Relaxed structures: TlGaZr2O6

In TlGaZr2O6, every Ga atom was replaced by Al or In. Each began in the structure of TlGaZr2O6, and the atoms and the lattice relaxed within its symmetry.

TlAlZr2O6 (Amm2), held on the lattice of TlGaZr2O6, relaxed in PBEsol (VASP):
{"group": "Amm2", "cell": {"a": 7.986, "b": 5.737, "c": 6.223}, "sites": [["Al", "2a", 0, 0, 0.8383], ["O", "2a", 0, 0, 0.5558], ["O", "2b", 0.5, 0, 0.5562], ["O", "8f", 0.1909, 0.2162, 0.8223], ["Tl", "2b", 0.5, 0, 0.9753], ["Zr", "4c", 0.243, 0, 0.4996]]}
